Relaxed structures: UAu2Al2

One point defect at a time was put into UAu2Al2: Al vacancy (5-fold site); Al-on-U antisite; Au-on-U antisite. The perfect cell has 30 atoms. In each cell the atoms and the lattice relaxed.

A neutral Al-on-U antisite in UAu2Al2 (Cmme), 30-atom cell, spin-polarized, not the ground state, relaxed in PBEsol (doubtful: the k-mesh, or the interpolation on it, may be too coarse):
{"group": "Cmm2", "cell": {"a": 6.09, "b": 17.832, "c": 10.585}, "sites": [["Al", "2a", 0, 0, 0.164], ["Al", "2a", 0, 0, 0.8662], ["Al", "2b", 0, 0.5, 0.1403], ["Al", "4c", 0.25, 0.25, 0.5061], ["Al", "4e", 0, 0.1642, 0.1379], ["Al", "4e", 0, 0.3298, 0.8675], ["Al", "8f", 0.2496, 0.084, 0.5027], ["Au", "2a", 0, 0, 0.6359], ["Au", "2b", 0, 0.5, 0.3716], ["Au", "4c", 0.25, 0.25, 0.0076], ["Au", "4e", 0, 0.168, 0.3699], ["Au", "4e", 0, 0.3328, 0.6377], ["Au", "8f", 0.2434, 0.4159, 0.9984], ["U", "2b", 0, 0.5, 0.7495], ["U", "4e", 0, 0.1656, 0.7537], ["U", "4e", 0, 0.3321, 0.2536]]}

A neutral Au-on-U antisite in UAu2Al2 (Cmme), 30-atom cell, spin-polarized, not the ground state, relaxed in PBEsol (doubtful: the k-mesh, or the interpolation on it, may be too coarse):
{"group": "Cmm2", "cell": {"a": 6.042, "b": 17.713, "c": 10.688}, "sites": [["Al", "2a", 0, 0, 0.864], ["Al", "2b", 0, 0.5, 0.1385], ["Al", "4c", 0.25, 0.25, 0.5059], ["Al", "4e", 0, 0.1566, 0.1393], ["Al", "4e", 0, 0.3261, 0.8694], ["Al", "8f", 0.2472, 0.4155, 0.5015], ["Au", "2a", 0, 0, 0.1878], ["Au", "2a", 0, 0, 0.6338], ["Au", "2b", 0, 0.5, 0.3677], ["Au", "4c", 0.25, 0.25, 0.0176], ["Au", "4e", 0, 0.1678, 0.3687], ["Au", "4e", 0, 0.3327, 0.6408], ["Au", "8f", 0.2408, 0.4159, 0.9915], ["U", "2b", 0, 0.5, 0.7457], ["U", "4e", 0, 0.165, 0.7528], ["U", "4e", 0, 0.3305, 0.2507]]}
